Relaxed structures: Al2Cu

The amount of Li in Al2Cu was varied, by putting it in place of one Al atom in cells of 48, 24 and 6 atoms. In each cell the atoms and the lattice relaxed.

Al2Cu (I4/mcm), relaxed in LAK (VASP):
{"group": "I4/mcm", "cell": {"a": 6.031, "c": 4.832}, "sites": [["Al", "8h", 0.1585, 0.3415, 0.5], ["Cu", "4a", 0, 0, 0.25]]}

Li substituting for Al in Al2Cu (I4/mcm), 3.12% Li, relaxed in r2SCAN (our DFT code):
{"group": "Fmm2", "cell": {"a": 9.582, "b": 17.017, "c": 16.956}, "sites": [["Al", "4a", 0, 0, 0.1616], ["Al", "4a", 0, 0, 0.6719], ["Al", "4a", 0, 0, 0.832], ["Al", "8b", 0.25, 0.25, 0.1707], ["Al", "8b", 0.25, 0.25, 0.3308], ["Al", "8c", 0, 0.0796, 0.9999], ["Al", "8c", 0, 0.0799, 0.4983], ["Al", "8c", 0, 0.1699, 0.7504], ["Al", "8c", 0, 0.1706, 0.2512], ["Al", "8c", 0, 0.2494, 0.9211], ["Al", "8c", 0, 0.2497, 0.5803], ["Al", "8d", 0.2462, 0, 0.4184], ["Al", "8d", 0.2474, 0, 0.5776], ["Al", "16e", 0.2492, 0.0791, 0.251], ["Al", "16e", 0.2497, 0.1708, 0.5002], ["Cu", "16e", 0.125, 0.1244, 0.6254], ["Cu", "16e", 0.1251, 0.127, 0.3753], ["Cu", "16e", 0.1252, 0.1247, 0.8756], ["Cu", "16e", 0.1253, 0.1253, 0.1251], ["Li", "4a", 0, 0, 0.3265]]}

Li substituting for Al in Al2Cu (I4/mcm), 3.12% Li, relaxed in PBEsol (our DFT code):
{"group": "Fmm2", "cell": {"a": 9.601, "b": 17.019, "c": 16.961}, "sites": [["Al", "4a", 0, 0, 0.1685], ["Al", "4a", 0, 0, 0.3281], ["Al", "4a", 0, 0, 0.8362], ["Al", "8b", 0.25, 0.25, 0.1697], ["Al", "8b", 0.25, 0.25, 0.3292], ["Al", "8c", 0, 0.0794, 0.0002], ["Al", "8c", 0, 0.0796, 0.5018], ["Al", "8c", 0, 0.1702, 0.7489], ["Al", "8c", 0, 0.1702, 0.2497], ["Al", "8c", 0, 0.2492, 0.0789], ["Al", "8c", 0, 0.2497, 0.4198], ["Al", "8d", 0.2462, 0, 0.5815], ["Al", "8d", 0.2479, 0, 0.4224], ["Al", "16e", 0.2485, 0.079, 0.749], ["Al", "16e", 0.2498, 0.1708, 0.4998], ["Cu", "16e", 0.1251, 0.1244, 0.3746], ["Cu", "16e", 0.1252, 0.1272, 0.6245], ["Cu", "16e", 0.1252, 0.1247, 0.1246], ["Cu", "16e", 0.1252, 0.1252, 0.8751], ["Li", "4a", 0, 0, 0.6723]]}

Li substituting for Al in Al2Cu (I4/mcm), 3.12% Li, relaxed in HSE06 (our DFT code):
{"group": "Fmm2", "cell": {"a": 9.664, "b": 17.151, "c": 17.1}, "sites": [["Al", "4a", 0, 0, 0.1683], ["Al", "4a", 0, 0, 0.3275], ["Al", "4a", 0, 0, 0.8395], ["Al", "8b", 0.25, 0.25, 0.1694], ["Al", "8b", 0.25, 0.25, 0.3289], ["Al", "8c", 0, 0.0794, 0.0002], ["Al", "8c", 0, 0.0797, 0.5018], ["Al", "8c", 0, 0.17, 0.2496], ["Al", "8c", 0, 0.1709, 0.7488], ["Al", "8c", 0, 0.2494, 0.0786], ["Al", "8c", 0, 0.2496, 0.42], ["Al", "8d", 0.2467, 0, 0.4227], ["Al", "8d", 0.2469, 0, 0.5808], ["Al", "16e", 0.2491, 0.0786, 0.7489], ["Al", "16e", 0.2497, 0.1711, 0.4998], ["Cu", "16e", 0.125, 0.1244, 0.3745], ["Cu", "16e", 0.1252, 0.1247, 0.1244], ["Cu", "16e", 0.1252, 0.1271, 0.6246], ["Cu", "16e", 0.1252, 0.1253, 0.875], ["Li", "4a", 0, 0, 0.674]]}

Li substituting for Al in Al2Cu (I4/mcm), 6.25% Li, relaxed in r2SCAN (our DFT code):
{"group": "Imm2", "cell": {"a": 8.546, "b": 9.56, "c": 8.459}, "sites": [["Al", "2a", 0, 0, 0.323], ["Al", "2b", 0, 0.5, 0.348], ["Al", "2b", 0, 0.5, 0.6673], ["Al", "4c", 0.1589, 0.5, 0.0017], ["Al", "4c", 0.1599, 0, 0.9974], ["Al", "4d", 0, 0.2478, 0.837], ["Al", "4d", 0, 0.2532, 0.1573], ["Al", "8e", 0.1573, 0.2479, 0.5025], ["Cu", "8e", 0.2456, 0.3748, 0.2527], ["Cu", "8e", 0.2493, 0.1253, 0.2498], ["Li", "2a", 0, 0, 0.6546]]}

Li substituting for Al in Al2Cu (I4/mcm), 6.25% Li, relaxed in PBEsol (our DFT code):
{"group": "Imm2", "cell": {"a": 8.548, "b": 9.57, "c": 8.467}, "sites": [["Al", "2a", 0, 0, 0.3277], ["Al", "2b", 0, 0.5, 0.3471], ["Al", "2b", 0, 0.5, 0.6651], ["Al", "4c", 0.1589, 0.5, 0.0016], ["Al", "4c", 0.1592, 0, 0.9969], ["Al", "4d", 0, 0.2477, 0.8377], ["Al", "4d", 0, 0.2525, 0.1568], ["Al", "8e", 0.1571, 0.247, 0.5023], ["Cu", "8e", 0.2453, 0.3746, 0.2528], ["Cu", "8e", 0.2495, 0.1252, 0.2493], ["Li", "2a", 0, 0, 0.6565]]}

Li substituting for Al in Al2Cu (I4/mcm), 6.25% Li, relaxed in HSE06 (our DFT code):
{"group": "Imm2", "cell": {"a": 8.607, "b": 9.639, "c": 8.539}, "sites": [["Al", "2a", 0, 0, 0.3218], ["Al", "2b", 0, 0.5, 0.3495], ["Al", "2b", 0, 0.5, 0.6663], ["Al", "4c", 0.1583, 0.5, 0.0017], ["Al", "4c", 0.1594, 0, 0.997], ["Al", "4d", 0, 0.2491, 0.839], ["Al", "4d", 0, 0.2534, 0.1567], ["Al", "8e", 0.1563, 0.2469, 0.5024], ["Cu", "8e", 0.2452, 0.3746, 0.2531], ["Cu", "8e", 0.2495, 0.1253, 0.2493], ["Li", "2a", 0, 0, 0.6542]]}

Li substituting for Al in Al2Cu (I4/mcm), 25% Li, relaxed in r2SCAN (our DFT code):
6
Lattice="0 0 4.8374 3.1012 -3.1012 2.4187 2.8848 2.8848 -2.4187" pbc="T T T"
Li 3.914 0.812 0
Cu 0.047 0.047 1.209
Al 3.998 -1.051 2.419
Al 2.05 0.897 2.419
Cu 0.047 0.047 3.628
Al 1.917 -1.184 4.837

Li substituting for Al in Al2Cu (I4/mcm), 25% Li, relaxed in PBEsol (our DFT code):
6
Lattice="0 0 4.8069 3.0964 -3.0964 2.4035 2.8872 2.8872 -2.4035" pbc="T T T"
Li 3.919 0.823 0
Cu 0.035 0.035 1.202
Al 3.984 -1.05 2.403
Al 2.046 0.887 2.403
Cu 0.035 0.035 3.605
Al 1.948 -1.148 4.807

Li substituting for Al in Al2Cu (I4/mcm), 25% Li, relaxed in LDA (GPAW):
6
Lattice="0 0 4.7768 3.0661 -3.0661 2.3884 2.8596 2.8596 -2.3884" pbc="T T T"
Li 3.883 0.817 0
Cu 0.037 0.037 1.194
Al 3.948 -1.04 2.388
Al 2.026 0.882 2.388
Cu 0.037 0.037 3.583
Al 1.92 -1.146 4.777

Li substituting for Al in Al2Cu (I4/mcm), 25% Li, relaxed in LAK (VASP):
6
Lattice="0 0 4.879 3.1175 -3.1175 2.4395 2.9024 2.9024 -2.4395" pbc="T T T"
Li 3.919 0.801 0
Cu 0.051 0.051 1.22
Al 4.015 -1.044 2.44
Al 2.074 0.898 2.44
Cu 0.051 0.051 3.659
Al 1.929 -1.189 4.879

Li substituting for Al in Al2Cu (I4/mcm), 25% Li, relaxed in HSE06 (our DFT code):
6
Lattice="0 0 4.8686 3.1225 -3.1225 2.4343 2.9002 2.9002 -2.4343" pbc="T T T"
Li 3.94 0.818 0
Cu 0.042 0.042 1.217
Al 4.014 -1.06 2.434
Al 2.062 0.891 2.434
Cu 0.042 0.042 3.651
Al 1.946 -1.177 4.869
